Relaxed structures: SiGe

Biaxial strain was applied to SiGe in the (10-10) plane. Positive strain is tensile. The atoms and the rest of the lattice relaxed, so that the only stress is the imposed one.

SiGe (P-6m2), -0.5% biaxial strain in the (10-10) plane, relaxed in PBE (GPAW):
{"group": "Amm2", "cell": {"a": 6.488, "b": 3.935, "c": 6.864}, "sites": [["Ge", "4c", 0.1919, 0, 0.6663], ["Si", "4c", 0.3172, 0, 0.3337]]}

SiGe (P-6m2), -1% biaxial strain in the (10-10) plane, relaxed in PBE (GPAW):
{"group": "Amm2", "cell": {"a": 6.456, "b": 3.915, "c": 6.879}, "sites": [["Ge", "4c", 0.1921, 0, 0.666], ["Si", "4c", 0.3169, 0, 0.334]]}

SiGe (P-6m2), -1.5% biaxial strain in the (10-10) plane, relaxed in PBE (GPAW):
{"group": "Amm2", "cell": {"a": 6.423, "b": 3.895, "c": 6.894}, "sites": [["Ge", "4c", 0.1923, 0, 0.6656], ["Si", "4c", 0.3166, 0, 0.3344]]}

SiGe (P-6m2), -1.5% biaxial strain in the (10-10) plane, other dimensions held, relaxed in PBE (GPAW):
{"group": "Amm2", "cell": {"a": 6.423, "b": 3.895, "c": 6.849}, "sites": [["Ge", "4c", 0.1921, 0, 0.6659], ["Si", "4c", 0.3168, 0, 0.3341]]}
